Relaxed structures: In4TeSe2S

In In4TeSe2S, every In atom was replaced by Al or Ga. Each began in the structure of In4TeSe2S, and the atoms and the lattice relaxed within its symmetry.

In4TeSe2S (P3m1), relaxed in PBE+D3(BJ) (VASP):
{"group": "P3m1", "cell": {"a": 4.07, "c": 16.81}, "sites": [["In", "1a", 0, 0, 0.6728], ["In", "1a", 0, 0, 0.8384], ["In", "1c", "2/3", "1/3", 0.1676], ["In", "1c", "2/3", "1/3", 0.3343], ["S", "1a", 0, 0, 0.3985], ["Se", "1a", 0, 0, 0.0925], ["Se", "1c", "2/3", "1/3", 0.9141], ["Te", "1c", "2/3", "1/3", 0.5818]]}

Al4TeSe2S (P3m1), relaxed in PBE+D3(BJ) (VASP):
{"group": "P3m1", "cell": {"a": 3.77, "c": 16.355}, "sites": [["Al", "1a", 0, 0, 0.6776], ["Al", "1a", 0, 0, 0.8338], ["Al", "1c", "2/3", "1/3", 0.1732], ["Al", "1c", "2/3", "1/3", 0.3298], ["S", "1a", 0, 0, 0.3885], ["Se", "1a", 0, 0, 0.1027], ["Se", "1c", "2/3", "1/3", 0.9044], ["Te", "1c", "2/3", "1/3", 0.5901]]}
